Relaxed structures: Mg2Cd4SeTe5

In Mg2Cd4SeTe5, one Mg atom in 4 (site 2 of 2) was replaced by Li, Cu or Au. All runs used one cell of 24 atoms, in which the atoms and the lattice relaxed.

Mg2Cd4SeTe5 (Pmm2), relaxed in r2SCAN+D4:
{"group": "Pmm2", "cell": {"a": 4.556, "b": 4.557, "c": 19.196}, "sites": [["Cd", "1a", 0, 0, 0.3437], ["Cd", "1d", 0.5, 0.5, 0.1714], ["Cd", "1d", 0.5, 0.5, 0.4916], ["Cd", "1d", 0.5, 0.5, 0.8311], ["Mg", "1a", 0, 0, 0.0013], ["Mg", "1a", 0, 0, 0.661], ["Se", "1b", 0, 0.5, 0.4176], ["Te", "1b", 0, 0.5, 0.0844], ["Te", "1b", 0, 0.5, 0.7441], ["Te", "1c", 0.5, 0, 0.2577], ["Te", "1c", 0.5, 0, 0.578], ["Te", "1c", 0.5, 0, 0.9181]]}

Li substituting for Mg (site 2 of 2) in Mg2Cd4SeTe5 (Pmm2), 1 in 4, relaxed in r2SCAN:
24
Lattice="-4.5349 4.5372 0 4.5349 4.5372 0 0 -4.5372 -19.436" pbc="T T T"
Te 0 -2.266 -17.823
Te 0 2.266 -17.823
Cd -2.267 2.269 -16.097
Cd 2.267 2.269 -16.097
Te -2.237 0 -14.432
Te 2.237 0 -14.432
Li 0 0 -12.844
Mg 0 4.537 -12.834
Te 0 -2.23 -11.265
Te 0 2.23 -11.265
Cd -2.267 2.269 -9.609
Cd 2.267 2.269 -9.609
Se -2.27 4.537 -8.132
Se 2.27 4.537 -8.132
Cd 0 0 -6.705
Cd 0 4.537 -6.712
Te 0 2.271 -5.014
Te 0 6.804 -5.014
Cd -2.267 2.269 -3.334
Cd 2.267 2.269 -3.334
Te -2.269 4.537 -1.64
Te 2.269 4.537 -1.64
Mg 0 0 -0.003
Mg 0 4.537 -0.008

Li substituting for Mg (site 2 of 2) in Mg2Cd4SeTe5 (Pmm2), 1 in 4, relaxed in PBEsol:
24
Lattice="-4.4906 4.4947 0 4.4906 4.4947 0 0 -4.4947 -19.2765" pbc="T T T"
Te 0 -2.247 -17.656
Te 0 2.247 -17.656
Cd -2.245 2.247 -15.953
Cd 2.245 2.247 -15.953
Te -2.198 0 -14.307
Te 2.198 0 -14.307
Li 0 0 -12.736
Mg 0 4.495 -12.723
Te 0 -2.191 -11.17
Te 0 2.191 -11.17
Cd -2.245 2.247 -9.529
Cd 2.245 2.247 -9.529
Se -2.246 4.495 -8.069
Se 2.246 4.495 -8.069
Cd 0 0 -6.653
Cd 0 4.495 -6.655
Te 0 2.248 -4.981
Te 0 6.741 -4.981
Cd -2.245 2.247 -3.319
Cd 2.245 2.247 -3.319
Te -2.246 4.495 -1.648
Te 2.246 4.495 -1.648
Mg 0 0 -0.005
Mg 0 4.495 -0.007

Li substituting for Mg (site 2 of 2) in Mg2Cd4SeTe5 (Pmm2), 1 in 4, relaxed in r2SCAN+D4:
24
Lattice="-4.5138 4.5188 0 4.5138 4.5188 0 0 -4.5188 -19.3453" pbc="T T T"
Te 0 -2.257 -17.736
Te 0 2.257 -17.736
Cd -2.257 2.259 -16.014
Cd 2.257 2.259 -16.014
Te -2.222 0 -14.355
Te 2.222 0 -14.355
Li 0 0 -12.784
Mg 0 4.519 -12.768
Te 0 -2.214 -11.22
Te 0 2.214 -11.22
Cd -2.257 2.259 -9.567
Cd 2.257 2.259 -9.567
Se -2.259 4.519 -8.099
Se 2.259 4.519 -8.099
Cd 0 0 -6.679
Cd 0 4.519 -6.684
Te 0 2.261 -4.996
Te 0 6.777 -4.996
Cd -2.257 2.259 -3.32
Cd 2.257 2.259 -3.32
Te -2.259 4.519 -1.633
Te 2.259 4.519 -1.633
Mg 0 0 0
Mg 0 4.519 -0.005

Cu substituting for Mg (site 2 of 2) in Mg2Cd4SeTe5 (Pmm2), 1 in 4, relaxed in r2SCAN:
24
Lattice="-4.5168 4.519 0 4.5168 4.519 0 0 -4.519 -19.3082" pbc="T T T"
Mg 0 0 -19.264
Mg 0 4.519 -19.297
Te 0 -2.274 -17.65
Te 0 2.274 -17.65
Cd -2.258 2.259 -15.935
Cd 2.258 2.259 -15.935
Te -2.132 0 -14.239
Te 2.132 0 -14.239
Cu 0 0 -12.769
Mg 0 4.519 -12.759
Te 0 -2.128 -11.295
Te 0 2.128 -11.295
Cd -2.258 2.259 -9.603
Cd 2.258 2.259 -9.603
Se -2.243 4.519 -8.137
Se 2.243 4.519 -8.137
Cd 0 0 -6.709
Cd 0 4.519 -6.667
Te 0 2.249 -4.997
Te 0 6.789 -4.997
Cd -2.258 2.259 -3.308
Cd 2.258 2.259 -3.308
Te -2.25 4.519 -1.606
Te 2.25 4.519 -1.606

Cu substituting for Mg (site 2 of 2) in Mg2Cd4SeTe5 (Pmm2), 1 in 4, relaxed in PBEsol:
24
Lattice="-4.4756 4.4783 0 4.4756 4.4783 0 0 -4.4783 -19.1511" pbc="T T T"
Mg 0 0 -19.101
Mg 0 4.478 -19.147
Te 0 -2.259 -17.484
Te 0 2.259 -17.484
Cd -2.238 2.239 -15.793
Cd 2.238 2.239 -15.793
Te -2.096 0 -14.117
Te 2.096 0 -14.117
Cu 0 0 -12.661
Mg 0 4.478 -12.649
Te 0 -2.092 -11.2
Te 0 2.092 -11.2
Cd -2.238 2.239 -9.526
Cd 2.238 2.239 -9.526
Se -2.221 4.478 -8.073
Se 2.221 4.478 -8.073
Cd 0 0 -6.66
Cd 0 4.478 -6.613
Te 0 2.226 -4.964
Te 0 6.73 -4.964
Cd -2.238 2.239 -3.294
Cd 2.238 2.239 -3.294
Te -2.225 4.478 -1.615
Te 2.225 4.478 -1.615

Cu substituting for Mg (site 2 of 2) in Mg2Cd4SeTe5 (Pmm2), 1 in 4, relaxed in r2SCAN+D4:
24
Lattice="-4.4979 4.5003 0 4.4979 4.5003 0 0 -4.5003 -19.2296" pbc="T T T"
Mg 0 0 -19.183
Mg 0 4.5 -19.219
Te 0 -2.266 -17.576
Te 0 2.266 -17.576
Cd -2.249 2.25 -15.868
Cd 2.249 2.25 -15.868
Te -2.124 0 -14.178
Te 2.124 0 -14.178
Cu 0 0 -12.716
Mg 0 4.5 -12.706
Te 0 -2.12 -11.251
Te 0 2.12 -11.251
Cd -2.249 2.25 -9.565
Cd 2.249 2.25 -9.565
Se -2.233 4.5 -8.107
Se 2.233 4.5 -8.107
Cd 0 0 -6.685
Cd 0 4.5 -6.641
Te 0 2.238 -4.979
Te 0 6.762 -4.979
Cd -2.249 2.25 -3.295
Cd 2.249 2.25 -3.295
Te -2.239 4.5 -1.598
Te 2.239 4.5 -1.598

Au substituting for Mg (site 2 of 2) in Mg2Cd4SeTe5 (Pmm2), 1 in 4, relaxed in r2SCAN:
24
Lattice="-4.5232 4.5199 0 4.5232 4.5199 0 0 -4.5199 -19.5735" pbc="T T T"
Te 0 -2.262 -17.962
Te 0 2.262 -17.962
Cd -2.262 2.26 -16.255
Cd 2.262 2.26 -16.255
Te -2.223 0 -14.555
Te 2.223 0 -14.555
Au 0 0 -12.948
Mg 0 4.52 -12.942
Te 0 -2.216 -11.332
Te 0 2.216 -11.332
Cd -2.262 2.26 -9.637
Cd 2.262 2.26 -9.637
Se -2.259 4.52 -8.177
Se 2.259 4.52 -8.177
Cd 0 0 -6.732
Cd 0 4.52 -6.724
Te 0 2.258 -5.039
Te 0 6.782 -5.039
Cd -2.262 2.26 -3.353
Cd 2.262 2.26 -3.353
Te -2.26 4.52 -1.651
Te 2.26 4.52 -1.651
Mg 0 0 -0.023
Mg 0 4.52 -0.018

Au substituting for Mg (site 2 of 2) in Mg2Cd4SeTe5 (Pmm2), 1 in 4, relaxed in PBEsol:
24
Lattice="-4.4907 4.4903 0 4.4907 4.4903 0 0 -4.4903 -19.3407" pbc="T T T"
Te 0 -2.25 -17.725
Te 0 2.25 -17.725
Cd -2.245 2.245 -16.043
Cd 2.245 2.245 -16.043
Te -2.196 0 -14.372
Te 2.196 0 -14.372
Au 0 0 -12.792
Mg 0 4.49 -12.777
Te 0 -2.186 -11.196
Te 0 2.186 -11.196
Cd -2.245 2.245 -9.529
Cd 2.245 2.245 -9.529
Se -2.241 4.49 -8.085
Se 2.241 4.49 -8.085
Cd 0 0 -6.662
Cd 0 4.49 -6.649
Te 0 2.242 -4.988
Te 0 6.739 -4.988
Cd -2.245 2.245 -3.325
Cd 2.245 2.245 -3.325
Te -2.242 4.49 -1.652
Te 2.242 4.49 -1.652
Mg 0 0 -0.023
Mg 0 4.49 -0.012

Au substituting for Mg (site 2 of 2) in Mg2Cd4SeTe5 (Pmm2), 1 in 4, relaxed in r2SCAN+D4:
24
Lattice="-4.5046 4.5038 0 4.5046 4.5038 0 0 -4.5038 -19.4775" pbc="T T T"
Te 0 -2.254 -17.872
Te 0 2.254 -17.872
Cd -2.252 2.252 -16.171
Cd 2.252 2.252 -16.171
Te -2.217 0 -14.48
Te 2.217 0 -14.48
Au 0 0 -12.883
Mg 0 4.504 -12.874
Te 0 -2.21 -11.279
Te 0 2.21 -11.279
Cd -2.252 2.252 -9.593
Cd 2.252 2.252 -9.593
Se -2.249 4.504 -8.14
Se 2.249 4.504 -8.14
Cd 0 0 -6.703
Cd 0 4.504 -6.695
Te 0 2.25 -5.017
Te 0 6.758 -5.017
Cd -2.252 2.252 -3.337
Cd 2.252 2.252 -3.337
Te -2.251 4.504 -1.642
Te 2.251 4.504 -1.642
Mg 0 0 -0.021
Mg 0 4.504 -0.016
